Relaxed structures: Ta3TiC4

One point defect at a time was put into Ta3TiC4: C vacancy (next to 6 Ta); Ti vacancy; Ti-on-Ta antisite. The perfect cell has 32 atoms. Its lattice was held, and the atoms relaxed.

A neutral C vacancy (next to 6 Ta) in Ta3TiC4 (Pm-3m), 32-atom cell, relaxed in PBE (Quantum ESPRESSO):
{"group": "Im-3m", "cell": {"a": 8.887}, "sites": [["C", "6b", 0, 0, 0.5], ["C", "24h", 0, 0.2485, 0.2485], ["Ta", "12d", 0, 0.25, 0.5], ["Ta", "12e", 0, 0, 0.2602], ["Ti", "8c", 0.25, 0.25, 0.25]]}

A neutral Ti vacancy in Ta3TiC4 (Pm-3m), 32-atom cell, relaxed in PBE (Quantum ESPRESSO):
{"group": "Im-3m", "cell": {"a": 8.887}, "sites": [["C", "8c", 0.25, 0.25, 0.25], ["C", "12d", 0, 0.25, 0.5], ["C", "12e", 0, 0, 0.2564], ["Ta", "24h", 0, 0.2473, 0.2473], ["Ti", "6b", 0, 0, 0.5]]}

A neutral Ti-on-Ta antisite in Ta3TiC4 (Pm-3m), 32-atom cell, relaxed in PBE (Quantum ESPRESSO):
{"group": "I4/mmm", "cell": {"a": 8.887, "c": 8.887}, "sites": [["C", "4d", 0, 0.5, 0.25], ["C", "4e", 0, 0, 0.2479], ["C", "8f", 0.25, 0.25, 0.25], ["C", "8i", 0, 0.2489, 0], ["C", "8j", 0, 0.2499, 0.5], ["Ta", "2b", 0, 0, 0.5], ["Ta", "4c", 0, 0.5, 0], ["Ta", "16n", 0, 0.2487, 0.2486], ["Ti", "2a", 0, 0, 0], ["Ti", "8h", 0.2495, 0.2495, 0]]}
